Relaxed structures: Sr2TiNbO6

Biaxial strain was applied to Sr2TiNbO6 in the (100) plane. Positive strain is tensile. Indices refer to the conventional cell of the ordered crystal (P4/mmm). On the cubic axes of the simpler crystal in which Ti and Nb aren't told apart, (100) is of the type {110}. The atoms and the rest of the lattice relaxed, so that the only stress is the imposed one.

Sr2TiNbO6 (P4/mmm), +0.8% biaxial strain in the (100) plane, relaxed in r2SCAN (VASP):
{"group": "Pmmm", "cell": {"a": 4.021, "b": 5.588, "c": 5.665}, "sites": [["Nb", "1a", 0, 0, 0], ["O", "1b", 0.5, 0, 0], ["O", "1h", 0.5, 0.5, 0.5], ["O", "4u", 0, 0.2509, 0.2508], ["Sr", "1d", 0.5, 0, 0.5], ["Sr", "1f", 0.5, 0.5, 0], ["Ti", "1g", 0, 0.5, 0.5]]}

Sr2TiNbO6 (P4/mmm), +0.8% biaxial strain in the (100) plane, relaxed in PBEsol (Quantum ESPRESSO):
{"group": "Pmmm", "cell": {"a": 4.002, "b": 5.558, "c": 5.635}, "sites": [["Nb", "1a", 0, 0, 0], ["O", "1b", 0.5, 0, 0], ["O", "1h", 0.5, 0.5, 0.5], ["O", "4u", 0, 0.2513, 0.2512], ["Sr", "1d", 0.5, 0, 0.5], ["Sr", "1f", 0.5, 0.5, 0], ["Ti", "1g", 0, 0.5, 0.5]]}

Sr2TiNbO6 (P4/mmm), +1.6% biaxial strain in the (100) plane, relaxed in r2SCAN (VASP):
{"group": "Pmmm", "cell": {"a": 4.053, "b": 5.556, "c": 5.71}, "sites": [["Nb", "1a", 0, 0, 0], ["O", "1b", 0.5, 0, 0], ["O", "1h", 0.5, 0.5, 0.5], ["O", "4u", 0, 0.2508, 0.2507], ["Sr", "1d", 0.5, 0, 0.5], ["Sr", "1f", 0.5, 0.5, 0], ["Ti", "1g", 0, 0.5, 0.5]]}

Sr2TiNbO6 (P4/mmm), +1.6% biaxial strain in the (100) plane, relaxed in PBEsol (Quantum ESPRESSO):
{"group": "Pmmm", "cell": {"a": 4.034, "b": 5.525, "c": 5.68}, "sites": [["Nb", "1a", 0, 0, 0], ["O", "1b", 0.5, 0, 0], ["O", "1h", 0.5, 0.5, 0.5], ["O", "4u", 0, 0.2512, 0.2511], ["Sr", "1d", 0.5, 0, 0.5], ["Sr", "1f", 0.5, 0.5, 0], ["Ti", "1g", 0, 0.5, 0.5]]}

Sr2TiNbO6 (P4/mmm), +2.4% biaxial strain in the (100) plane, relaxed in r2SCAN (VASP):
{"group": "Pmmm", "cell": {"a": 4.085, "b": 5.526, "c": 5.755}, "sites": [["Nb", "1a", 0, 0, 0], ["O", "1b", 0.5, 0, 0], ["O", "1h", 0.5, 0.5, 0.5], ["O", "4u", 0, 0.2508, 0.2505], ["Sr", "1d", 0.5, 0, 0.5], ["Sr", "1f", 0.5, 0.5, 0], ["Ti", "1g", 0, 0.5, 0.5]]}

Sr2TiNbO6 (P4/mmm), +2.4% biaxial strain in the (100) plane, relaxed in PBEsol (Quantum ESPRESSO):
{"group": "Pmmm", "cell": {"a": 4.065, "b": 5.494, "c": 5.725}, "sites": [["Nb", "1a", 0, 0, 0], ["O", "1b", 0.5, 0, 0], ["O", "1h", 0.5, 0.5, 0.5], ["O", "4u", 0, 0.2512, 0.251], ["Sr", "1d", 0.5, 0, 0.5], ["Sr", "1f", 0.5, 0.5, 0], ["Ti", "1g", 0, 0.5, 0.5]]}

Sr2TiNbO6 (P4/mmm), +2.4% biaxial strain in the (100) plane, other dimensions held, relaxed in r2SCAN (VASP):
{"group": "Pmmm", "cell": {"a": 4.085, "b": 5.62, "c": 5.755}, "sites": [["Nb", "1a", 0, 0, 0], ["O", "1b", 0.5, 0, 0], ["O", "1h", 0.5, 0.5, 0.5], ["O", "4u", 0, 0.2503, 0.2501], ["Sr", "1d", 0.5, 0, 0.5], ["Sr", "1f", 0.5, 0.5, 0], ["Ti", "1g", 0, 0.5, 0.5]]}

Sr2TiNbO6 (P4/mmm), +2.4% biaxial strain in the (100) plane, other dimensions held, relaxed in PBEsol (Quantum ESPRESSO):
{"group": "Pmmm", "cell": {"a": 4.065, "b": 5.591, "c": 5.725}, "sites": [["Nb", "1a", 0, 0, 0], ["O", "1b", 0.5, 0, 0], ["O", "1h", 0.5, 0.5, 0.5], ["O", "4u", 0, 0.2508, 0.2506], ["Sr", "1d", 0.5, 0, 0.5], ["Sr", "1f", 0.5, 0.5, 0], ["Ti", "1g", 0, 0.5, 0.5]]}
